Relaxed structures: ZrNiSn

Biaxial strain was applied to ZrNiSn in the (001) plane. Positive strain is tensile. The atoms and the rest of the lattice relaxed, so that the only stress is the imposed one.

ZrNiSn (F-43m), -2% biaxial strain in the (001) plane, relaxed in PBEsol (VASP):
{"group": "I-4m2", "cell": {"a": 4.206, "c": 6.144}, "sites": [["Ni", "2d", 0, 0.5, 0.75], ["Sn", "2b", 0, 0, 0.5], ["Zr", "2a", 0, 0, 0]]}

ZrNiSn (F-43m), -1% biaxial strain in the (001) plane, relaxed in PBEsol (VASP):
{"group": "I-4m2", "cell": {"a": 4.249, "c": 6.106}, "sites": [["Ni", "2d", 0, 0.5, 0.75], ["Sn", "2b", 0, 0, 0.5], ["Zr", "2a", 0, 0, 0]]}

ZrNiSn (F-43m), +1% biaxial strain in the (001) plane, relaxed in PBEsol (VASP):
{"group": "I-4m2", "cell": {"a": 4.335, "c": 6.037}, "sites": [["Ni", "2d", 0, 0.5, 0.75], ["Sn", "2b", 0, 0, 0.5], ["Zr", "2a", 0, 0, 0]]}

ZrNiSn (F-43m), +2% biaxial strain in the (001) plane, relaxed in PBEsol (VASP):
{"group": "I-4m2", "cell": {"a": 4.378, "c": 6.006}, "sites": [["Ni", "2d", 0, 0.5, 0.75], ["Sn", "2b", 0, 0, 0.5], ["Zr", "2a", 0, 0, 0]]}

ZrNiSn (F-43m), +2% biaxial strain in the (001) plane, other dimensions held, relaxed in PBEsol (VASP):
{"group": "I-4m2", "cell": {"a": 4.378, "c": 6.07}, "sites": [["Ni", "2d", 0, 0.5, 0.75], ["Sn", "2b", 0, 0, 0.5], ["Zr", "2a", 0, 0, 0]]}
